Magnetic moments of PrNi2Hg (Pnma)

The starting structure is that of DyPd2Ga (Pnma), with Dy replaced by Pr, Pd replaced by Ni, and Ga replaced by Hg.

Method
VASP relaxed the atoms and the lattice in PBE, with PBE PAW potentials (Ni_pv, Pr_3, Hg), a 520 eV cutoff, Gaussian smearing of 0.1 eV and 4×4×4 k-points along the computed cell's own vectors. The spins are collinear and spin–orbit coupling is left out, so no moment has an orbital part. An atom's moment is the part within a sphere round it, so the atoms' moments needn't add up to the cell's.

Computing times, on virtual CPUs of a shared Intel Xeon server
Method | k-points | Work | Runs | Total CPU time
PBE (VASP) | 4×4×4 | 1 cell of 16 atoms, relaxed | 5 | 3.1 h
A total includes any relaxation, mostly from another method's geometry, and further runs for band edges, spin states, other properties or references, whose cells and meshes can differ.

The atoms moved far, or the cell changed much in shape, as it relaxed. So its bonds may not be those of the starting structure. The 4f electrons of Pr are frozen in the core, as in Pr³⁺, so no computed moment includes theirs. By Hund's rules the free ion has 3.2 μB, from spin and orbit together, and a crystal's field can lower that. The PBE formation energy is against the pure elements, each relaxed by the same method, and has no fitted corrections. In a test on known compounds, such values lay typically 0.05 eV per atom from measured enthalpies, and over 0.18 in one case of ten. It doesn't show whether the crystal is stable against other compounds.

Structure
The crystal is orthorhombic, Pnma (No. 62), with a = 7.006 Å, b = 6.433 Å, c = 6.948 Å. These and the sites are of the conventional cell, and the computed one has 16 atoms.

Element | Site | Position | Spin moment in PBE, without the 4f electrons of Pr (μB)
Ni | 8d | 0.1621, 0.0619, 0.0386 | 0.00
Pr | 4c | 0.0225, 1/4, 0.6690 | 0.00
Hg | 4c | 0.3540, 1/4, 0.3037 | 0.00

Results
Property | Method and value
Net spin moment of the 16-atom cell, without the 4f electrons of Pr | PBE gives 0.00 μB
Formation energy | PBE gives −0.173 eV/atom
Volume | PBE gives 19.57 Å³ per atom

In PBE the state given has no atom with a moment of 0.1 μB or more, and no gap or one of under 0.1 eV. Its spins started with sizes of 1.5 μB on Ni. The crystal was first relaxed from a start with parallel spins, and two other patterns of signs were then tried at that geometry. Both ended with much the same moments as the first. An order that wasn't tried may lie lower. The relaxation kept the symmetry of the atoms and their starting spins. Any distortions of under 0.02 Å were then averaged out.